Tetragonal Y8O8STe3 from first principles

Y8O8STe3 was built from Lu8O8STe3 (P4/mmm; itself made from La8O8SeTe3 by substitution) by replacing Lu by Y.

How was it computed?
We optimised the atoms and lattice with plane-wave PBEsol in VASP, keeping the symmetry. For comparison we relaxed it with the machine-learned potential MACE-MPA-0.

Computing times, on virtual CPUs of a shared server
Method | k-points | One run
PBEsol (VASP) | 5×5×1 | 1.8 min on 12 CPUs
MACE-MPA-0 | n/a | under 1 s on 1 CPU
One run is the wall time to compute the 20-atom cell from scratch, at fixed geometry with those k-points, plus any analysis of its bands, orbitals and charges, which differs between methods.

A machine-learned potential finds that this structure, once disturbed, distorts and gains at least 22 meV per atom. The formation energy's elemental references include the S8 molecule.

Where are the atoms?
The crystal is tetragonal (P4/mmm). Its primitive cell in POSCAR format:
Y8O8STe3
1.0
3.8537 0 0
0 3.8537 0
0 0 24.3472
O S Te Y
8 1 3 8
Direct
0.5 0 0.119
0 0.5 0.373
0.5 0 0.627
0 0.5 0.881
0 0.5 0.119
0.5 0 0.373
0 0.5 0.627
0.5 0 0.881
0 0 0
0.5 0.5 0.246
0 0 0.5
0.5 0.5 0.754
0.5 0.5 0.0742
0 0 0.328
0.5 0.5 0.5821
0 0 0.8362
0 0 0.1638
0.5 0.5 0.4179
0 0 0.672
0.5 0.5 0.9258

What does the calculation predict?
Property | PBEsol | MACE-MPA-0
Formation energy (eV/atom) | −3.082 | −3.064
Volume per atom (Å³) | 18.08 | 18.74

What is known of its stability?
At 0 K, MACE-MPA-0 finds it unstable, with imaginary vibration at the zone centre (down to 48i cm⁻¹).